Trigonal CsHgInF6 from first principles

This crystal was derived from KHgGaF6 (P312) by replacing K by Cs, then replacing Ga by In.

How was it computed?
VASP relaxed the cell in HSE06, with PBE PAW potentials (F, In_d, Cs_sv, Hg), a 520 eV cutoff, Gaussian smearing of 0.02 eV, 25% exact exchange screened at 0.2 1/Å, and energies, forces and stresses corrected to twice the k-points along each axis by r2SCAN's change. A copy was also relaxed with r2SCAN (VASP) and the machine-learned potential PET-MAD-S 1.6.

Computing times, on virtual CPUs of a shared AMD EPYC server
Method | k-points | One run
HSE06 (VASP) | 3×3×3 | not given
r2SCAN (VASP) | 5×5×4 | not given
SCAN (GPAW) | 5×5×4 | 8 min on 6 CPUs
OFR2 (VASP) | 5×5×4 | not given
SCAN0 (VASP) | 3×3×2 | not given
HSE06+BSE (VASP) | 5×5×4 | not given
PET-MAD-S 1.6 | n/a | under 1 s on 1 CPU
One run is the wall time to compute the 9-atom cell from scratch, at fixed geometry with those k-points, plus any analysis of its bands, orbitals and charges, which differs between methods. Semilocal runs correct the energies, forces and stresses of HSE06 (VASP) for a coarse k-mesh, and a single run's time leaves them out. The time of a method with +BSE in its name includes its semilocal bands and screening, but not the run whose gap it borrows.

Spin-orbit coupling is left out of the properties listed below, though the crystal holds Hg. The HSE06 k-mesh is coarse, which can put its gap about 0.05 eV off.

Where are the atoms?
{"space_group": "P312 (No. 149)", "abc_angstrom": [6.015, 6.015, 6.286], "angles": [90, 90, 120], "sites": [["F", "6l", 0.6309, 0.028, 0.3148], ["Cs", "1a", 0, 0, 0], ["In", "1f", 0.6667, 0.3333, 0.5], ["Hg", "1d", 0.3333, 0.6667, 0.5]]}

What is known of its stability?
At 0 K, PET-MAD-S 1.6 finds no imaginary vibration in a supercell of 72 atoms.

What does the calculation predict?
Band gap (eV): HSE06 gives 4.99, r2SCAN gives 3.62
Formation energy (eV/atom): HSE06 gives −2.361, r2SCAN gives −2.465, PET-MAD-S 1.6 gives −2.484
Volume per atom (Å³): HSE06 gives 21.89, r2SCAN gives 21.49, PET-MAD-S 1.6 gives 21.53
Bulk modulus (GPa): PET-MAD-S 1.6 gives 27
Harmonic-mean electron mass (m_e): HSE06 gives 0.712, r2SCAN gives 0.753

In HSE06 the gap is nearly direct; the conduction edge is mainly Hg s and F p. Excitons were added by the Bethe-Salpeter equation (HSE06+BSE, in VASP), on PBEsol bands moved rigidly to the gap of HSE06. In tests, such excitons' binding energies lay up to 35% above those of published calculations. The ions are held still. In a polar crystal their screening weakens the real binding, at times severalfold if it is well under 1 eV. The equation's k-mesh and limited bands can put its refractive index 5% off, or 10% near the absorption edge. HSE06's gap is often 1 to 3 eV too narrow in a wide-gap crystal, and about 1 eV in a thin film, which puts the excitons too low by as much, and an index up to 15% too high. In HSE06+BSE, the lowest direct exciton's binding energy is 2.08 eV, the lowest bright exciton's energy is 3.71 eV and the mean refractive index at 589 nm is 1.58. The binding energy counts from the smallest direct gap, and that exciton is dark or weak.